Relaxed structures: Cd3Se2Te

The amount of P in Cd3Se2Te was varied, by putting it in place of one Se atom (site 2 of 2) in cells of 24 and 12 atoms. In each cell the atoms and the lattice relaxed.

Cd3Se2Te (P3m1), relaxed in r2SCAN+D3(BJ) (our DFT code):
{"group": "P3m1", "cell": {"a": 4.412, "c": 10.807}, "sites": [["Cd", "1a", 0, 0, 0.6529], ["Cd", "1b", "1/3", "2/3", 0.0148], ["Cd", "1c", "2/3", "1/3", 0.3327], ["Se", "1b", "1/3", "2/3", 0.2585], ["Se", "1c", "2/3", "1/3", 0.5777], ["Te", "1a", 0, 0, 0.9135]]}

P substituting for Se (site 2 of 2) in Cd3Se2Te (P3m1), 12.5% P, relaxed in r2SCAN (our DFT code):
{"group": "P3m1", "cell": {"a": 8.781, "c": 10.953}, "sites": [["Cd", "1a", 0, 0, 0.0321], ["Cd", "1b", "1/3", "2/3", 0.6522], ["Cd", "1c", "2/3", "1/3", 0.3299], ["Cd", "3d", 0.1569, 0.3138, 0.3295], ["Cd", "3d", 0.3324, 0.1662, 0.6505], ["Cd", "3d", 0.501, 0.0019, 0.0208], ["P", "1a", 0, 0, 0.2568], ["Se", "1c", "2/3", "1/3", 0.5747], ["Se", "3d", 0.003, 0.5015, 0.2596], ["Se", "3d", 0.1673, 0.3346, 0.5753], ["Te", "1b", "1/3", "2/3", 0.9133], ["Te", "3d", 0.3307, 0.1653, 0.9113]]}

P substituting for Se (site 2 of 2) in Cd3Se2Te (P3m1), 12.5% P, relaxed in PBEsol (our DFT code):
{"group": "P3m1", "cell": {"a": 8.701, "c": 10.841}, "sites": [["Cd", "1a", 0, 0, 0.0315], ["Cd", "1b", "1/3", "2/3", 0.653], ["Cd", "1c", "2/3", "1/3", 0.3296], ["Cd", "3d", 0.157, 0.3141, 0.3291], ["Cd", "3d", 0.3324, 0.1662, 0.6509], ["Cd", "3d", 0.5011, 0.0023, 0.0204], ["P", "1a", 0, 0, 0.257], ["Se", "1c", "2/3", "1/3", 0.5749], ["Se", "3d", 0.0033, 0.5017, 0.2598], ["Se", "3d", 0.1673, 0.3347, 0.5753], ["Te", "1b", "1/3", "2/3", 0.9135], ["Te", "3d", 0.3303, 0.1651, 0.9113]]}

P substituting for Se (site 2 of 2) in Cd3Se2Te (P3m1), 12.5% P, relaxed in r2SCAN+D3(BJ) (our DFT code):
{"group": "P3m1", "cell": {"a": 8.728, "c": 10.894}, "sites": [["Cd", "1a", 0, 0, 0.0319], ["Cd", "1b", "1/3", "2/3", 0.6525], ["Cd", "1c", "2/3", "1/3", 0.3298], ["Cd", "3d", 0.157, 0.3139, 0.3295], ["Cd", "3d", 0.3324, 0.1662, 0.6503], ["Cd", "3d", 0.5011, 0.0021, 0.0211], ["P", "1a", 0, 0, 0.2568], ["Se", "1c", "2/3", "1/3", 0.5746], ["Se", "3d", 0.0034, 0.5017, 0.26], ["Se", "3d", 0.1674, 0.3347, 0.5753], ["Te", "1b", "1/3", "2/3", 0.9132], ["Te", "3d", 0.3307, 0.1653, 0.9109]]}

P substituting for Se (site 2 of 2) in Cd3Se2Te (P3m1), 12.5% P, relaxed in LDA (CP2K):
{"group": "P3m1", "cell": {"a": 8.656, "c": 10.751}, "sites": [["Cd", "1a", 0, 0, 0.0306], ["Cd", "1b", "1/3", "2/3", 0.6528], ["Cd", "1c", "2/3", "1/3", 0.3293], ["Cd", "3d", 0.1575, 0.3149, 0.3289], ["Cd", "3d", 0.3325, 0.1662, 0.6508], ["Cd", "3d", 0.5011, 0.0022, 0.0203], ["P", "1a", 0, 0, 0.2573], ["Se", "1c", "2/3", "1/3", 0.5749], ["Se", "3d", 0.0034, 0.5017, 0.2603], ["Se", "3d", 0.1673, 0.3346, 0.5753], ["Te", "1b", "1/3", "2/3", 0.9138], ["Te", "3d", 0.3303, 0.1652, 0.9116]]}

P substituting for Se (site 2 of 2) in Cd3Se2Te (P3m1), 25% P, relaxed in r2SCAN (our DFT code):
12
Lattice="4.3616 0 0 -2.1808 3.7772 0 0 0 21.9737" pbc="T T T"
Cd 0 0 0.38
P 0 0 2.861
Cd 0 2.518 3.539
Se 0 2.518 6.279
Cd 2.181 1.259 7.1
Te 2.181 1.259 9.98
Cd 0 0 11.161
Se 0 0 13.799
Cd 0 2.518 14.675
Se 0 2.518 17.324
Cd 2.181 1.259 18.216
Te 2.181 1.259 21.035

P substituting for Se (site 2 of 2) in Cd3Se2Te (P3m1), 25% P, relaxed in PBEsol (our DFT code):
12
Lattice="4.3211 0 0 -2.1605 3.7422 0 0 0 21.74" pbc="T T T"
Cd 0 0 0.382
P 0 0 2.843
Cd 0 2.495 3.484
Se 0 2.495 6.201
Cd 2.161 1.247 7.023
Te 2.161 1.247 9.866
Cd 0 0 11.036
Se 0 0 13.651
Cd 0 2.495 14.519
Se 0 2.495 17.148
Cd 2.161 1.247 18.032
Te 2.161 1.247 20.822

P substituting for Se (site 2 of 2) in Cd3Se2Te (P3m1), 25% P, relaxed in r2SCAN+D3(BJ) (our DFT code):
12
Lattice="4.3343 0 0 -2.1672 3.7536 0 0 0 21.8598" pbc="T T T"
Cd 0 0 0.384
P 0 0 2.854
Cd 0 2.502 3.519
Se 0 2.502 6.242
Cd 2.167 1.251 7.062
Te 2.167 1.251 9.921
Cd 0 0 11.104
Se 0 0 13.726
Cd 0 2.502 14.599
Se 0 2.502 17.234
Cd 2.167 1.251 18.124
Te 2.167 1.251 20.926

P substituting for Se (site 2 of 2) in Cd3Se2Te (P3m1), 25% P, relaxed in LDA (CP2K):
12
Lattice="4.2976 0 0 -2.1488 3.7218 0 0 0 21.5829" pbc="T T T"
Cd 0 0 0.371
P 0 0 2.823
Cd 0 2.481 3.464
Se 0 2.481 6.155
Cd 2.149 1.241 6.973
Te 2.149 1.241 9.797
Cd 0 0 10.958
Se 0 0 13.556
Cd 0 2.481 14.413
Se 0 2.481 17.024
Cd 2.149 1.241 17.897
Te 2.149 1.241 20.671
